Relaxed structures from a DFT study of S on P's site in InP (F-43m)

They can include metastable forms and reference structures, such as a clean host or a free molecule. Learned potentials proposed many of the starting structures, and made any amorphous part.

A periodic cell (In27P26S, charge +1), relaxed in r2SCAN+rVV10:
54
Lattice="-8.8286 0 8.8286 0 8.8286 8.8286 -8.8286 8.8286 0" pbc="T T T"
In -0.039 2.988 2.977
In -5.824 8.773 2.984
P -4.402 4.396 4.404
P -7.362 7.343 4.407
P -10.287 10.275 4.402
In -5.866 5.874 5.874
In -0.001 5.876 5.878
In -8.816 8.828 5.888
In -2.934 8.801 5.874
In -11.761 11.765 5.877
In -5.881 11.761 5.894
P -7.369 4.404 7.342
P -10.295 7.354 7.343
P -4.408 7.343 7.353
P -13.236 10.276 7.351
P -7.349 10.289 7.356
P -10.293 13.229 7.352
In -5.831 2.993 8.771
In -8.822 5.899 8.814
In -11.749 8.827 8.825
In -5.881 8.821 8.82
In -0.046 8.776 8.767
In -8.821 11.765 8.819
In -2.959 11.76 8.814
In -11.765 14.706 8.819
In -5.884 14.692 8.826
P -10.293 4.399 10.262
P -13.232 7.342 10.277
P -7.35 7.349 10.289
S -16.176 10.273 10.293
P -10.281 10.287 10.292
P -4.414 10.289 10.289
P -13.231 13.231 10.316
P -7.347 13.222 10.293
P -10.291 16.174 10.309
In -11.759 5.87 11.764
In -5.883 5.896 11.762
In -8.818 8.819 11.762
In -2.95 8.829 11.757
In -11.74 11.759 11.761
In -5.878 11.762 11.764
In -8.814 14.692 11.757
P -10.288 7.341 13.228
P -13.228 10.307 13.24
P -7.349 10.288 13.228
P -16.16 13.23 13.236
P -10.295 13.242 13.235
P -13.235 16.18 13.234
In -5.883 8.827 14.693
In -8.821 11.762 14.682
In -11.766 14.717 14.703
P -10.297 10.307 16.168
P -13.235 13.241 16.172
P -16.164 16.173 16.179

A periodic cell (In27P26S, charge -1), relaxed in r2SCAN+rVV10:
54
Lattice="-8.8286 0 8.8286 0 8.8286 8.8286 -8.8286 8.8286 0" pbc="T T T"
In -5.893 2.943 2.949
In -11.791 8.854 3
In -6.313 9.241 3.028
In -8.403 11.341 3.081
P -4.404 4.42 4.388
P -7.435 7.387 4.42
P -10.306 10.283 4.459
In -2.913 2.958 5.837
In -0.033 5.833 5.83
In -5.885 5.94 5.802
In -11.772 5.889 5.943
In -14.74 8.816 5.936
In -8.915 8.79 5.967
P -7.379 4.466 7.285
P -4.433 7.372 7.335
P -13.164 10.297 7.276
P -7.368 10.319 7.335
P -10.33 13.256 7.362
P -10.331 7.313 7.484
In -5.757 3.081 8.614
In -0.093 8.71 8.639
In -2.957 5.927 8.827
In -5.9 8.864 8.81
In -8.837 11.787 8.812
In -11.682 2.957 8.915
In -8.833 5.813 8.912
In -14.678 5.958 8.914
In -11.866 8.804 8.909
S -15.598 9.748 9.384
P -7.348 7.371 10.298
P -10.309 10.308 10.29
P -4.413 10.293 10.31
P -7.368 13.241 10.306
P -13.264 13.269 10.302
P -10.31 16.222 10.317
P -10.069 4.196 10.457
P -13.31 7.421 10.478
In -11.714 5.819 11.683
In -5.9 5.92 11.807
In -8.844 8.835 11.766
In -11.779 11.783 11.757
In -8.842 14.714 11.768
P -10.312 7.336 13.215
P -7.355 10.281 13.249
P -13.274 10.355 13.231
P -10.325 13.255 13.244
P -16.158 13.255 13.263
P -13.236 16.178 13.283
In -11.819 8.823 14.634
In -8.836 11.767 14.684
In -14.665 11.86 14.771
P -10.344 10.299 16.127
P -16.204 16.056 16.117
P -13.194 13.258 16.303

A periodic cell (In27P26S, charge -3), relaxed in r2SCAN+rVV10:
54
Lattice="-8.8286 0 8.8286 0 8.8286 8.8286 -8.8286 8.8286 0" pbc="T T T"
In -8.652 11.215 2.748
In -6.372 9.425 3.052
P -4.397 4.419 4.39
P -7.393 7.382 4.398
P -10.317 10.217 4.414
In -2.834 2.976 5.772
In -5.899 5.916 5.82
In -8.893 8.761 5.929
In -14.772 8.795 5.997
P -13.065 10.292 7.192
P -7.357 4.416 7.327
P -4.409 7.344 7.338
P -7.372 10.288 7.337
P -10.281 13.252 7.336
P -10.335 7.293 7.436
In -5.661 3.041 8.603
In -11.751 2.988 8.827
In -5.881 8.838 8.81
In -8.832 11.775 8.823
In -11.729 14.742 8.828
In -8.854 5.811 8.888
In -14.74 6.051 8.872
In -11.871 8.784 8.897
In -8.908 0.564 9.287
S -15.152 9.606 9.31
P -7.351 7.342 10.29
P -10.302 10.28 10.295
P -4.404 10.284 10.305
P -7.364 13.249 10.303
P -13.223 13.252 10.303
P -10.305 16.208 10.319
P -10.196 4.275 10.399
P -13.304 7.428 10.477
In -11.749 5.862 11.663
In -8.845 8.804 11.789
In -11.773 11.747 11.786
In -5.888 11.774 11.768
In -14.786 14.647 11.804
In -8.857 14.722 11.781
In -11.833 17.584 11.826
P -10.287 7.285 13.235
P -7.346 10.277 13.25
P -16.292 13.116 13.151
P -13.225 10.311 13.282
P -10.312 13.241 13.255
P -13.327 16.122 13.285
In -11.735 8.806 14.667
In -8.85 11.741 14.71
In -14.718 11.83 14.695
In -17.548 14.708 14.712
In -11.808 14.69 14.752
P -10.338 10.296 16.166
P -13.307 13.28 16.256
P -16.346 16.271 16.274

A periodic cell (In27P26S, charge -2, atomic moments summing to 0.5 μB), relaxed in r2SCAN+rVV10:
54
Lattice="-8.8286 0 8.8286 0 8.8286 8.8286 -8.8286 8.8286 0" pbc="T T T"
In -8.564 11.174 2.743
In -5.886 2.954 2.95
In -8.842 5.88 2.962
In -6.273 9.247 2.992
P -4.4 4.431 4.397
P -7.411 7.384 4.419
P -10.304 10.256 4.416
In -2.855 2.975 5.791
In -5.88 5.941 5.829
In -11.8 5.873 5.927
In -8.911 8.788 5.942
In -14.765 8.802 5.974
P -13.094 10.295 7.21
P -7.358 4.449 7.319
P -4.41 7.372 7.349
P -7.373 10.299 7.341
P -10.296 13.257 7.349
P -10.337 7.304 7.445
In -5.666 3.084 8.594
In -2.905 5.935 8.826
In -5.892 8.856 8.823
In -8.836 11.78 8.822
In -11.741 2.99 8.864
In -8.852 5.822 8.899
In -14.723 5.999 8.871
In -11.867 8.795 8.892
In -8.857 0.227 8.999
S -15.23 9.642 9.285
P -7.353 7.355 10.298
P -10.307 10.289 10.292
P -4.409 10.293 10.316
P -7.367 13.248 10.307
P -13.22 13.271 10.303
P -10.306 16.212 10.349
P -10.157 4.248 10.413
P -13.301 7.404 10.46
In -11.732 5.847 11.683
In -8.842 8.822 11.782
In -11.772 11.759 11.775
In -14.777 14.667 11.803
In -11.827 17.629 11.847
P -16.275 13.119 13.139
P -10.298 7.319 13.23
P -13.252 10.325 13.253
P -7.348 10.285 13.252
P -10.316 13.239 13.26
P -13.31 16.136 13.286
In -11.762 8.829 14.669
In -14.726 11.838 14.701
In -8.829 11.761 14.711
In -17.609 14.664 14.662
P -10.329 10.318 16.17
P -13.278 13.261 16.249
P -16.313 16.178 16.207

A periodic cell (In27P26S, atomic moments summing to 0.6 μB), relaxed in r2SCAN+rVV10:
54
Lattice="-8.8286 0 8.8286 0 8.8286 8.8286 -8.8286 8.8286 0" pbc="T T T"
In -5.876 2.948 2.941
In -0.025 2.959 2.969
In -5.845 8.777 2.967
P -4.403 4.411 4.413
P -7.363 7.347 4.412
P -10.3 10.288 4.407
In -5.873 0.003 5.87
In -8.812 2.943 5.876
In -11.766 5.888 5.877
In -5.878 5.884 5.88
In -8.826 8.836 5.88
In -11.76 11.764 5.882
P -10.289 7.35 7.348
P -13.233 10.289 7.343
P -10.296 13.242 7.35
P -7.352 4.41 7.357
P -4.405 7.352 7.354
P -7.351 10.295 7.352
In -11.766 2.946 8.824
In -5.841 2.955 8.793
In -8.821 5.891 8.824
In -11.757 8.832 8.812
In -5.877 8.829 8.82
In -0.02 8.778 8.795
In -8.826 11.774 8.816
In -11.761 14.711 8.828
In -5.884 14.701 8.82
P -10.292 4.414 10.29
P -13.231 7.348 10.275
P -7.35 7.358 10.291
S -16.177 10.267 10.298
P -10.289 10.294 10.29
P -4.411 10.302 10.291
P -13.242 13.24 10.3
P -7.352 13.232 10.295
P -10.299 16.181 10.308
In -11.768 5.888 11.767
In -5.883 5.891 11.763
In -8.821 8.829 11.763
In -2.947 8.835 11.764
In -11.762 11.771 11.756
In -8.825 14.704 11.763
P -10.291 7.355 13.237
P -13.236 10.302 13.236
P -7.348 10.296 13.233
P -16.178 13.244 13.233
P -10.295 13.232 13.24
P -13.237 16.18 13.233
In -11.763 8.825 14.712
In -14.719 11.773 14.706
In -17.65 14.715 14.715
P -10.287 10.304 16.183
P -13.235 13.235 16.174
P -16.163 16.181 16.174

A periodic cell (In64P63S, charge +1), relaxed in r2SCAN+rVV10:
128
Lattice="-11.7714 0 11.7714 0 11.7714 11.7714 -11.7714 11.7714 0" pbc="T T T"
In -5.888 5.886 0
In -5.892 2.947 2.944
In -8.825 5.881 2.946
In -2.945 5.888 2.944
In -5.884 8.827 2.946
In -0.055 3.002 2.996
In -8.774 11.721 2.996
P -4.412 4.414 4.412
P -7.356 7.357 4.413
P -10.316 10.303 4.412
P -13.24 13.227 4.411
In -5.888 0.004 5.883
In -8.826 2.948 5.879
In -2.945 2.948 5.887
In -11.77 5.887 5.882
In -5.884 5.886 5.886
In -0.004 5.889 5.888
In -14.715 8.832 5.885
In -8.823 8.828 5.886
In -2.943 8.826 5.886
In -11.767 11.777 5.904
In -5.882 11.767 5.888
In -8.83 14.714 5.906
P -7.358 4.414 7.358
P -10.301 7.359 7.355
P -4.413 7.354 7.357
P -13.243 10.302 7.357
P -7.356 10.3 7.356
P -16.185 13.243 7.356
P -10.299 13.245 7.369
P -13.241 16.185 7.356
In -5.883 2.948 8.826
In -14.716 5.889 8.826
In -8.825 5.89 8.825
In -2.943 5.886 8.828
In -17.657 8.832 8.828
In -11.769 8.832 8.828
In -5.884 8.826 8.826
In -0.005 8.827 8.827
In -14.712 11.775 8.829
In -8.824 11.769 8.833
In -2.946 11.768 8.825
In -11.774 14.719 8.835
In -5.888 14.714 8.829
In -8.83 17.658 8.83
P -10.319 4.414 10.299
P -13.244 7.361 10.297
P -7.357 7.355 10.3
P -16.184 10.302 10.298
P -10.301 10.302 10.299
P -4.413 10.299 10.299
P -19.13 13.227 10.302
P -13.242 13.243 10.301
P -7.358 13.245 10.299
P -16.186 16.185 10.302
P -10.297 16.187 10.3
P -13.243 19.129 10.301
In -8.773 3.003 11.716
In -0.055 11.721 11.716
In -11.769 5.909 11.772
In -5.883 5.889 11.769
In -14.713 8.832 11.772
In -8.825 8.835 11.766
In -2.944 8.828 11.768
In -17.637 11.777 11.775
In -11.77 11.774 11.772
In -5.892 11.769 11.765
In -14.707 14.719 11.769
In -8.829 14.714 11.772
In -2.965 14.713 11.77
In -11.774 17.652 11.768
In -8.831 20.582 11.774
P -13.242 4.413 13.221
P -16.186 7.358 13.24
P -10.3 7.371 13.241
P -19.13 10.303 13.225
P -13.242 10.301 13.241
P -7.357 10.301 13.242
S -22.072 13.243 13.242
P -16.172 13.244 13.244
P -10.3 13.243 13.242
P -4.427 13.244 13.24
P -13.242 16.187 13.245
P -7.357 16.186 13.24
P -16.185 19.131 13.245
P -10.299 19.117 13.243
P -19.129 16.186 13.263
P -13.241 22.075 13.261
In -8.832 5.908 14.711
In -11.775 8.835 14.717
In -5.887 8.832 14.712
In -14.708 11.768 14.718
In -8.83 11.773 14.712
In -2.963 11.777 14.71
In -17.635 14.713 14.713
In -11.77 14.714 14.713
In -14.712 17.658 14.713
In -11.768 20.583 14.711
P -13.242 7.355 16.183
P -16.185 10.299 16.185
P -10.299 10.301 16.184
P -13.242 13.245 16.185
P -7.358 13.243 16.184
P -19.128 13.262 16.185
P -22.053 16.186 16.185
P -16.184 16.19 16.187
P -10.301 16.187 16.184
P -19.128 19.132 16.186
P -13.244 19.131 16.187
P -16.187 22.073 16.186
In -8.831 8.832 17.655
In -11.776 11.769 17.651
In -14.713 14.714 17.654
In -17.656 17.661 17.657
P -13.243 10.3 19.129
P -16.186 13.246 19.127
P -10.3 13.244 19.115
P -19.127 16.19 19.129
P -13.245 16.19 19.125
P -22.07 19.13 19.129
P -16.186 19.133 19.128
P -19.128 22.073 19.127
In -8.832 11.776 20.581
In -11.77 14.714 20.577
P -13.242 13.262 22.07
P -16.188 16.189 22.068
P -19.127 19.13 22.069
P -22.055 22.074 22.073

A periodic cell (In27P26S, net moment 1 μB), relaxed in HSE06:
54
Lattice="-8.8286 0 8.8286 0 8.8286 8.8286 -8.8286 8.8286 0" pbc="T T T"
In -5.876 2.948 2.941
In -0.025 2.959 2.969
In -5.845 8.777 2.967
P -4.403 4.411 4.413
P -7.363 7.347 4.412
P -10.3 10.288 4.407
In -5.873 0.003 5.87
In -8.812 2.943 5.876
In -11.766 5.888 5.877
In -5.878 5.884 5.88
In -8.826 8.836 5.88
In -11.76 11.764 5.882
P -10.289 7.35 7.348
P -13.233 10.289 7.343
P -10.296 13.242 7.35
P -7.352 4.41 7.357
P -4.405 7.352 7.354
P -7.351 10.295 7.352
In -11.766 2.946 8.824
In -5.841 2.955 8.793
In -8.821 5.891 8.824
In -11.757 8.832 8.812
In -5.877 8.829 8.82
In -0.02 8.778 8.795
In -8.826 11.774 8.816
In -11.761 14.711 8.828
In -5.884 14.701 8.82
P -10.292 4.414 10.29
P -13.231 7.348 10.275
P -7.35 7.358 10.291
S -16.177 10.267 10.298
P -10.289 10.294 10.29
P -4.411 10.302 10.291
P -13.242 13.24 10.3
P -7.352 13.232 10.295
P -10.299 16.181 10.308
In -11.768 5.888 11.767
In -5.883 5.891 11.763
In -8.821 8.829 11.763
In -2.947 8.835 11.764
In -11.762 11.771 11.756
In -8.825 14.704 11.763
P -10.291 7.355 13.237
P -13.236 10.302 13.236
P -7.348 10.296 13.233
P -16.178 13.244 13.233
P -10.295 13.232 13.24
P -13.237 16.18 13.233
In -11.763 8.825 14.712
In -14.719 11.773 14.706
In -17.65 14.715 14.715
P -10.287 10.304 16.183
P -13.235 13.235 16.174
P -16.163 16.181 16.174

A periodic cell (In27P26S, charge -2, net moment 1 μB), relaxed in HSE06:
54
Lattice="-8.8286 0 8.8286 0 8.8286 8.8286 -8.8286 8.8286 0" pbc="T T T"
In -8.565 11.186 2.761
In -5.887 2.954 2.947
In -11.815 8.807 3.009
In -6.28 9.258 2.998
P -4.39 4.435 4.384
P -7.401 7.381 4.409
P -10.305 10.264 4.419
In -2.864 2.97 5.798
In -5.879 5.934 5.823
In -11.805 5.874 5.933
In -8.9 8.79 5.927
In -14.762 8.794 5.973
P -13.104 10.291 7.227
P -7.356 4.452 7.322
P -4.41 7.374 7.346
P -7.372 10.3 7.339
P -10.287 13.258 7.341
P -10.323 7.309 7.434
In -5.68 3.072 8.608
In -2.904 5.929 8.823
In -5.896 8.851 8.827
In -8.833 11.781 8.826
In -11.731 2.996 8.871
In -8.862 5.814 8.9
In -14.709 6.004 8.866
In -11.869 8.777 8.893
In -8.861 0.228 8.998
S -15.25 9.647 9.304
P -7.358 7.343 10.3
P -10.312 10.284 10.287
P -4.406 10.297 10.31
P -13.223 13.273 10.302
P -7.357 13.258 10.299
P -10.302 16.208 10.343
P -10.154 4.247 10.426
P -13.313 7.409 10.467
In -11.731 5.853 11.664
In -8.844 8.819 11.78
In -11.774 11.759 11.774
In -14.779 14.662 11.81
In -8.842 14.706 11.79
P -16.286 13.123 13.144
P -10.299 7.309 13.224
P -13.256 10.325 13.255
P -7.347 10.281 13.252
P -10.323 13.242 13.262
P -13.299 16.14 13.273
In -11.756 8.828 14.663
In -14.734 11.84 14.694
In -8.831 11.763 14.71
In -17.597 14.677 14.666
P -10.332 10.32 16.171
P -13.279 13.247 16.249
P -16.307 16.183 16.22

A periodic cell (In27P26S, net moment 1 μB), relaxed in DD-RSH-CAM:
54
Lattice="-8.8286 0 8.8286 0 8.8286 8.8286 -8.8286 8.8286 0" pbc="T T T"
In -5.876 2.948 2.941
In -0.025 2.959 2.969
In -5.845 8.777 2.967
P -4.403 4.411 4.413
P -7.363 7.347 4.412
P -10.3 10.288 4.407
In -5.873 0.003 5.87
In -8.812 2.943 5.876
In -11.766 5.888 5.877
In -5.878 5.884 5.88
In -8.826 8.836 5.88
In -11.76 11.764 5.882
P -10.289 7.35 7.348
P -13.233 10.289 7.343
P -10.296 13.242 7.35
P -7.352 4.41 7.357
P -4.405 7.352 7.354
P -7.351 10.295 7.352
In -11.766 2.946 8.824
In -5.841 2.955 8.793
In -8.821 5.891 8.824
In -11.757 8.832 8.812
In -5.877 8.829 8.82
In -0.02 8.778 8.795
In -8.826 11.774 8.816
In -11.761 14.711 8.828
In -5.884 14.701 8.82
P -10.292 4.414 10.29
P -13.231 7.348 10.275
P -7.35 7.358 10.291
S -16.177 10.267 10.298
P -10.289 10.294 10.29
P -4.411 10.302 10.291
P -13.242 13.24 10.3
P -7.352 13.232 10.295
P -10.299 16.181 10.308
In -11.768 5.888 11.767
In -5.883 5.891 11.763
In -8.821 8.829 11.763
In -2.947 8.835 11.764
In -11.762 11.771 11.756
In -8.825 14.704 11.763
P -10.291 7.355 13.237
P -13.236 10.302 13.236
P -7.348 10.296 13.233
P -16.178 13.244 13.233
P -10.295 13.232 13.24
P -13.237 16.18 13.233
In -11.763 8.825 14.712
In -14.719 11.773 14.706
In -17.65 14.715 14.715
P -10.287 10.304 16.183
P -13.235 13.235 16.174
P -16.163 16.181 16.174

A periodic cell (In27P26S, charge -2, net moment 1 μB), relaxed in DD-RSH-CAM:
54
Lattice="-8.8286 0 8.8286 0 8.8286 8.8286 -8.8286 8.8286 0" pbc="T T T"
In -8.56 11.181 2.751
In -5.887 2.954 2.946
In -11.815 8.807 3.011
In -6.277 9.256 2.992
P -4.391 4.438 4.383
P -7.399 7.384 4.406
P -10.299 10.269 4.413
In -2.861 2.973 5.795
In -5.88 5.935 5.823
In -11.806 5.874 5.935
In -8.902 8.79 5.926
In -14.764 8.792 5.979
P -13.102 10.291 7.226
P -7.359 4.454 7.323
P -4.41 7.374 7.346
P -7.371 10.301 7.335
P -10.287 13.26 7.342
P -10.325 7.31 7.438
In -5.682 3.072 8.61
In -2.903 5.931 8.825
In -5.896 8.852 8.826
In -8.832 11.78 8.825
In -11.727 2.999 8.873
In -8.864 5.813 8.904
In -14.708 6.01 8.868
In -11.874 8.775 8.896
In -8.858 0.232 9.001
S -15.245 9.643 9.3
P -7.357 7.345 10.299
P -10.312 10.283 10.285
P -4.404 10.298 10.31
P -13.224 13.275 10.305
P -7.355 13.259 10.296
P -10.3 16.212 10.343
P -10.147 4.241 10.435
P -13.318 7.413 10.479
In -11.73 5.851 11.663
In -8.844 8.818 11.78
In -11.774 11.757 11.774
In -14.783 14.661 11.813
In -8.841 14.705 11.789
P -16.295 13.115 13.134
P -10.299 7.306 13.224
P -13.257 10.322 13.253
P -7.345 10.28 13.253
P -10.323 13.243 13.263
P -13.302 16.141 13.276
In -11.755 8.827 14.662
In -14.735 11.842 14.69
In -8.83 11.762 14.71
In -17.596 14.674 14.663
P -10.331 10.319 16.173
P -16.316 16.184 16.224
P -13.282 13.247 16.252

A periodic cell (In27P26S, charge +1), relaxed in HSE06:
54
Lattice="-8.8286 0 8.8286 0 8.8286 8.8286 -8.8286 8.8286 0" pbc="T T T"
In -0.039 2.988 2.977
In -5.824 8.773 2.984
P -4.402 4.396 4.404
P -7.362 7.343 4.407
P -10.287 10.275 4.402
In -5.866 5.874 5.874
In -0.001 5.876 5.878
In -8.816 8.828 5.888
In -2.934 8.801 5.874
In -11.761 11.765 5.877
In -5.881 11.761 5.894
P -7.369 4.404 7.342
P -10.295 7.354 7.343
P -4.408 7.343 7.353
P -13.236 10.276 7.351
P -7.349 10.289 7.356
P -10.293 13.229 7.352
In -5.831 2.993 8.771
In -8.822 5.899 8.814
In -11.749 8.827 8.825
In -5.881 8.821 8.82
In -0.046 8.776 8.767
In -8.821 11.765 8.819
In -2.959 11.76 8.814
In -11.765 14.706 8.819
In -5.884 14.692 8.826
P -10.293 4.399 10.262
P -13.232 7.342 10.277
P -7.35 7.349 10.289
S -16.176 10.273 10.293
P -10.281 10.287 10.292
P -4.414 10.289 10.289
P -13.231 13.231 10.316
P -7.347 13.222 10.293
P -10.291 16.174 10.309
In -11.759 5.87 11.764
In -5.883 5.896 11.762
In -8.818 8.819 11.762
In -2.95 8.829 11.757
In -11.74 11.759 11.761
In -5.878 11.762 11.764
In -8.814 14.692 11.757
P -10.288 7.341 13.228
P -13.228 10.307 13.24
P -7.349 10.288 13.228
P -16.16 13.23 13.236
P -10.295 13.242 13.235
P -13.235 16.18 13.234
In -5.883 8.827 14.693
In -8.821 11.762 14.682
In -11.766 14.717 14.703
P -10.297 10.307 16.168
P -13.235 13.241 16.172
P -16.164 16.173 16.179

A periodic cell (In27P26S, atomic moments summing to 0.6 μB), relaxed in HSE06:
54
Lattice="-8.8286 0 8.8286 0 8.8286 8.8286 -8.8286 8.8286 0" pbc="T T T"
In -5.876 2.948 2.941
In -0.025 2.959 2.969
In -5.845 8.777 2.967
P -4.403 4.411 4.413
P -7.363 7.347 4.412
P -10.3 10.288 4.407
In -5.873 0.003 5.87
In -8.812 2.943 5.876
In -11.766 5.888 5.877
In -5.878 5.884 5.88
In -8.826 8.836 5.88
In -11.76 11.764 5.882
P -10.289 7.35 7.348
P -13.233 10.289 7.343
P -10.296 13.242 7.35
P -7.352 4.41 7.357
P -4.405 7.352 7.354
P -7.351 10.295 7.352
In -11.766 2.946 8.824
In -5.841 2.955 8.793
In -8.821 5.891 8.824
In -11.757 8.832 8.812
In -5.877 8.829 8.82
In -0.02 8.778 8.795
In -8.826 11.774 8.816
In -11.761 14.711 8.828
In -5.884 14.701 8.82
P -10.292 4.414 10.29
P -13.231 7.348 10.275
P -7.35 7.358 10.291
S -16.177 10.267 10.298
P -10.289 10.294 10.29
P -4.411 10.302 10.291
P -13.242 13.24 10.3
P -7.352 13.232 10.295
P -10.299 16.181 10.308
In -11.768 5.888 11.767
In -5.883 5.891 11.763
In -8.821 8.829 11.763
In -2.947 8.835 11.764
In -11.762 11.771 11.756
In -8.825 14.704 11.763
P -10.291 7.355 13.237
P -13.236 10.302 13.236
P -7.348 10.296 13.233
P -16.178 13.244 13.233
P -10.295 13.232 13.24
P -13.237 16.18 13.233
In -11.763 8.825 14.712
In -14.719 11.773 14.706
In -17.65 14.715 14.715
P -10.287 10.304 16.183
P -13.235 13.235 16.174
P -16.163 16.181 16.174

A periodic cell (In27P26S, charge -1), relaxed in HSE06:
54
Lattice="-8.8286 0 8.8286 0 8.8286 8.8286 -8.8286 8.8286 0" pbc="T T T"
In -5.887 2.951 2.944
In -11.782 8.853 2.992
In -6.337 9.266 3.044
In -8.414 11.351 3.092
P -4.392 4.429 4.378
P -7.425 7.385 4.416
P -10.312 10.29 4.459
In -2.924 2.954 5.844
In -0.026 5.847 5.835
In -5.883 5.933 5.803
In -11.772 5.889 5.947
In -14.735 8.816 5.931
In -8.905 8.797 5.951
P -7.382 4.47 7.293
P -4.435 7.376 7.334
P -13.165 10.287 7.291
P -7.367 10.316 7.342
P -10.323 13.252 7.358
P -10.314 7.318 7.469
In -5.766 3.067 8.614
In -0.084 8.719 8.637
In -2.955 5.924 8.82
In -5.901 8.86 8.823
In -8.837 11.785 8.824
In -11.677 2.971 8.919
In -8.849 5.805 8.919
In -14.655 5.962 8.915
In -11.868 8.777 8.911
S -15.61 9.757 9.409
P -7.358 7.36 10.299
P -10.319 10.297 10.286
P -4.404 10.301 10.307
P -13.263 13.262 10.293
P -7.358 13.252 10.3
P -10.304 16.219 10.306
P -10.072 4.195 10.474
P -13.323 7.431 10.493
In -11.72 5.825 11.657
In -5.9 5.911 11.802
In -8.848 8.831 11.766
In -11.779 11.78 11.757
In -8.84 14.715 11.768
P -10.32 7.325 13.203
P -13.273 10.348 13.229
P -7.351 10.283 13.241
P -10.325 13.255 13.246
P -16.165 13.26 13.264
P -13.234 16.176 13.274
In -11.812 8.821 14.633
In -8.835 11.766 14.688
In -14.674 11.85 14.759
P -10.35 10.304 16.133
P -16.192 16.062 16.131
P -13.201 13.244 16.29

A periodic cell (In27P26S, charge -3), relaxed in HSE06:
54
Lattice="-8.8286 0 8.8286 0 8.8286 8.8286 -8.8286 8.8286 0" pbc="T T T"
In -8.666 11.206 2.763
In -6.382 9.441 3.062
P -4.388 4.429 4.375
P -7.375 7.374 4.386
P -10.331 10.224 4.429
In -2.853 2.976 5.791
In -5.894 5.911 5.82
In -8.879 8.761 5.909
P -13.082 10.276 7.207
P -7.354 4.418 7.334
P -4.408 7.349 7.337
P -7.373 10.288 7.335
P -10.267 13.261 7.329
P -10.322 7.305 7.422
In -5.671 3.027 8.616
In -11.738 2.99 8.837
In -5.886 8.838 8.816
In -8.826 11.782 8.829
In -11.726 14.739 8.825
In -8.864 5.811 8.888
In -14.723 6.047 8.852
In -11.878 8.762 8.901
In -8.922 0.583 9.298
S -15.172 9.613 9.326
P -7.356 7.336 10.294
P -10.306 10.277 10.287
P -4.403 10.288 10.307
P -13.225 13.253 10.3
P -7.356 13.272 10.296
P -10.29 16.201 10.305
P -10.189 4.274 10.41
P -13.323 7.421 10.48
In -11.744 5.872 11.646
In -8.846 8.806 11.789
In -11.773 11.747 11.787
In -5.893 11.781 11.765
In -14.784 14.646 11.811
In -8.858 14.72 11.786
In -11.813 17.586 11.811
P -16.301 13.117 13.143
P -10.284 7.278 13.232
P -13.227 10.31 13.282
P -7.341 10.274 13.253
P -10.318 13.24 13.262
P -13.312 16.134 13.272
In -11.73 8.809 14.662
In -8.848 11.743 14.713
In -14.728 11.83 14.683
In -17.53 14.716 14.707
In -11.813 14.694 14.756
In -14.779 17.6 14.829
P -10.338 10.298 16.166
P -13.3 13.255 16.247
P -16.352 16.265 16.291

A periodic cell (In27P26S, charge -2, atomic moments summing to 0.5 μB), relaxed in HSE06:
54
Lattice="-8.8286 0 8.8286 0 8.8286 8.8286 -8.8286 8.8286 0" pbc="T T T"
In -8.566 11.186 2.762
In -5.887 2.955 2.947
In -11.815 8.807 3.009
In -6.28 9.258 2.998
P -4.389 4.436 4.384
P -7.401 7.38 4.409
P -10.307 10.265 4.419
In -2.865 2.971 5.799
In -5.879 5.933 5.824
In -11.805 5.874 5.932
In -8.901 8.79 5.925
In -14.762 8.794 5.974
P -13.106 10.291 7.227
P -7.356 4.451 7.323
P -4.41 7.373 7.345
P -7.373 10.299 7.339
P -10.287 13.258 7.34
P -10.323 7.308 7.433
In -5.681 3.072 8.609
In -2.904 5.93 8.823
In -5.896 8.851 8.826
In -8.833 11.781 8.826
In -11.73 2.996 8.871
In -8.863 5.814 8.901
In -14.708 6.003 8.866
In -11.869 8.777 8.892
In -8.861 0.229 8.998
S -15.249 9.646 9.304
P -7.358 7.344 10.299
P -10.311 10.284 10.286
P -4.406 10.296 10.311
P -13.223 13.273 10.302
P -7.357 13.258 10.3
P -10.303 16.209 10.343
P -10.155 4.247 10.427
P -13.313 7.41 10.466
In -11.732 5.855 11.663
In -8.844 8.819 11.78
In -11.774 11.758 11.774
In -14.78 14.663 11.81
In -8.843 14.706 11.79
P -16.285 13.124 13.144
P -10.298 7.308 13.224
P -13.256 10.325 13.255
P -7.346 10.282 13.253
P -10.323 13.242 13.262
P -13.299 16.141 13.273
In -11.756 8.828 14.663
In -14.734 11.839 14.694
In -8.831 11.763 14.71
In -17.596 14.678 14.667
P -10.331 10.32 16.172
P -13.278 13.245 16.249
P -16.306 16.183 16.221

A periodic cell (In27P26S, charge +1), relaxed in DD-RSH-CAM:
54
Lattice="-8.8286 0 8.8286 0 8.8286 8.8286 -8.8286 8.8286 0" pbc="T T T"
In -0.039 2.988 2.977
In -5.824 8.773 2.984
P -4.402 4.396 4.404
P -7.362 7.343 4.407
P -10.287 10.275 4.402
In -5.866 5.874 5.874
In -0.001 5.876 5.878
In -8.816 8.828 5.888
In -2.934 8.801 5.874
In -11.761 11.765 5.877
In -5.881 11.761 5.894
P -7.369 4.404 7.342
P -10.295 7.354 7.343
P -4.408 7.343 7.353
P -13.236 10.276 7.351
P -7.349 10.289 7.356
P -10.293 13.229 7.352
In -5.831 2.993 8.771
In -8.822 5.899 8.814
In -11.749 8.827 8.825
In -5.881 8.821 8.82
In -0.046 8.776 8.767
In -8.821 11.765 8.819
In -2.959 11.76 8.814
In -11.765 14.706 8.819
In -5.884 14.692 8.826
P -10.293 4.399 10.262
P -13.232 7.342 10.277
P -7.35 7.349 10.289
S -16.176 10.273 10.293
P -10.281 10.287 10.292
P -4.414 10.289 10.289
P -13.231 13.231 10.316
P -7.347 13.222 10.293
P -10.291 16.174 10.309
In -11.759 5.87 11.764
In -5.883 5.896 11.762
In -8.818 8.819 11.762
In -2.95 8.829 11.757
In -11.74 11.759 11.761
In -5.878 11.762 11.764
In -8.814 14.692 11.757
P -10.288 7.341 13.228
P -13.228 10.307 13.24
P -7.349 10.288 13.228
P -16.16 13.23 13.236
P -10.295 13.242 13.235
P -13.235 16.18 13.234
In -5.883 8.827 14.693
In -8.821 11.762 14.682
In -11.766 14.717 14.703
P -10.297 10.307 16.168
P -13.235 13.241 16.172
P -16.164 16.173 16.179
